Relaxed structures: SnGe9

In SnGe9, one Ge atom in 27 (site 8 of 9) was replaced by Si or P. All runs used one cell of 30 atoms, in which the atoms and the lattice relaxed.

Si substituting for Ge (site 8 of 9) in SnGe9 (Cm), 1 in 27, relaxed in PBEsol:
30
Lattice="-0.0003 -7.051 -0.0002 -6.106 3.5253 0.0004 2.0361 -1.1756 -16.6557" pbc="T T T"
Ge 0.001 -4.695 -16.525
Ge -2.03 -1.178 -16.525
Ge -4.075 2.346 -16.525
Ge 0.001 -4.663 -14.061
Ge -2.002 -1.195 -14.06
Ge -4.103 2.33 -14.06
Ge -4.07 -2.351 -13.285
Si 0.001 -2.351 -13.284
Ge -2.034 1.175 -13.285
Ge 0.001 -2.351 -10.869
Ge -4.071 -2.351 -10.828
Ge -2.035 1.175 -10.828
Ge -2.03 -3.523 -10.044
Ge -4.074 0.002 -10.044
Ge 0 -0.006 -10.044
Ge -2.031 -3.523 -7.582
Ge -4.073 0.001 -7.582
Ge -0.001 -0.005 -7.582
Ge -4.068 -4.7 -6.788
Ge 0 -4.704 -6.788
Ge -2.037 -1.174 -6.781
Ge -4.07 -4.7 -4.342
Ge 0 -4.702 -4.342
Ge -2.037 -1.174 -4.333
Sn -2.036 -5.873 -3.308
Sn -4.074 -2.352 -3.308
Sn 0.003 -2.352 -3.313
Ge -2.036 -5.872 -0.668
Ge -4.074 -2.352 -0.668
Ge 0.003 -2.352 -0.671

P substituting for Ge (site 8 of 9) in SnGe9 (Cm), 1 in 27, relaxed in PBEsol:
30
Lattice="-0.0052 -7.0903 -0.0016 -6.1326 3.5406 0.0033 2.051 -1.1841 -16.572" pbc="T T T"
Ge 0.005 -4.702 -16.45
Ge 2.027 -1.2 -16.45
Ge -2.016 -1.2 -16.447
Ge 0.001 -4.691 -13.984
Ge -2.011 -1.204 -13.981
Ge -4.117 2.338 -13.98
Ge -2.043 -5.912 -13.202
Ge -4.087 -2.371 -13.2
P 0.005 -2.367 -13.228
Ge -2.045 -5.912 -10.758
Ge -4.088 -2.37 -10.757
Ge 0.004 -2.367 -10.816
Ge -2.043 -3.549 -10.006
Ge -4.081 -0.008 -10.004
Ge 0.004 -0.003 -10.006
Ge -2.031 -3.538 -7.54
Ge -4.1 0.003 -7.538
Ge 0.001 -0.018 -7.54
Ge -4.082 -4.728 -6.765
Ge 0.001 -4.738 -6.767
Ge -2.049 -1.181 -6.75
Ge -4.088 -4.728 -4.316
Ge -0.003 -4.732 -4.318
Ge -2.05 -1.181 -4.293
Sn -2.047 -5.903 -3.303
Sn -4.096 -2.372 -3.301
Sn 0.008 -2.369 -3.317
Ge -2.051 -5.893 -0.655
Ge -4.108 -2.374 -0.653
Ge 0.012 -2.371 -0.665
